Trigonal K3HCl2 from first principles

This crystal was built from Rb3HCl2 (P-3m1) by replacing Rb by K.

Structure relaxed by r2SCAN in our DFT code. Also run on that structure: the hybrid HSE06 (Quantum ESPRESSO) and RPA@r2SCAN (VASP). Relaxed separately: PBEsol (our DFT code).

Computing times, on virtual CPUs of a shared AMD EPYC server
Method | k-points | One run
r2SCAN (our DFT code) | 6×6×2 | 14 s on 1 CPU
PBEsol (our DFT code) | 6×6×2 | 9.9 s on 1 CPU
r2SCAN+rVV10 (VASP) | 6×6×2 | not given
DSH (VASP) | 4×4×1 | not given
HSE06 (Quantum ESPRESSO) | 4×4×1 | not given
RPA@r2SCAN (VASP) | n/a | not given
HSE06+BSE (VASP) | 9×9×3 | not given
One run is the wall time to compute the 6-atom cell from scratch, at fixed geometry with those k-points, plus any analysis of its bands, orbitals and charges, which differs between methods. One run of DSH (VASP) leaves out the run for its permittivity. The time of a method with +BSE in its name includes its semilocal bands and screening, but not the run whose gap it borrows. The RPA's time for a cell covers about twenty starts of its program, on the primitive cell and several k-meshes, which count as one run.

The HSE06 k-mesh misses a band edge, which was reached by a step of 0.69 eV along the r2SCAN bands. The RPA's numerical error is about 5 meV per atom in a crystal with a clear gap and 15 in one without, or at times three times that, so it doesn't resolve smaller differences.

Property | Method and value
Band gap (eV) | r2SCAN gives 4.14, HSE06 gives 4.66, PBEsol gives 3.52
Formation energy (eV/atom) | r2SCAN gives −1.576, PBEsol gives −1.395, RPA@r2SCAN gives −1.591
Volume per atom (Å³) | r2SCAN gives 28.61, PBEsol gives 27.89
Mean static permittivity | r2SCAN gives 5.7, PBEsol gives 6.3
Bulk modulus (GPa) | PBEsol gives 16
Harmonic-mean electron mass (m_e) | r2SCAN gives 0.486, PBEsol gives 0.471

In r2SCAN the gap is indirect; the valence edge is mainly H s. The hybrid DSH in the program VASP disagrees on the band gap, giving 6.93 eV. Excitons were added by the Bethe-Salpeter equation (HSE06+BSE, in VASP), on PBEsol bands moved rigidly to the gap of HSE06. In tests, such excitons' binding energies lay up to 35% above those of published calculations. The ions are held still. In a polar crystal their screening weakens the real binding, at times severalfold if it is well under 1 eV. The equation's k-mesh and limited bands can put its refractive index 5% off, or 10% near the absorption edge. HSE06's gap is often 1 to 3 eV too narrow in a wide-gap crystal, and about 1 eV in a thin film, which puts the excitons too low by as much, and an index up to 15% too high. In HSE06+BSE, the lowest direct exciton's binding energy is 1.64 eV, the lowest bright exciton's energy is 3.64 eV and the mean refractive index at 589 nm is 1.78. The binding energy counts from the smallest direct gap, and that exciton is bright. The cohesive energies that follow leave out zero-point motion and spin-orbit coupling. Auxiliary-field quantum Monte Carlo (AFQMC, in our DFT code with VASP) gives a cohesive energy of 2.85 ± 0.08 eV/atom at the r2SCAN geometry, while PBEsol gives 2.78, r2SCAN gives 2.83, Hartree-Fock gives 2.14 and the RPA on Hartree-Fock's orbitals gives 2.75.

At 0 K, r2SCAN finds no imaginary vibration at the zone centre.

The crystal is trigonal (P-3m1). Its primitive cell in POSCAR format:
K3HCl2
1.0
4.3191 0 0
-2.1595 3.7404 0
0 0 10.627
H Cl K
1 2 3
Direct
0 0 0.5
0.3333 0.6667 0.8239
0.6667 0.3333 0.1761
0 0 0
0.3333 0.6667 0.3521
0.6667 0.3333 0.6479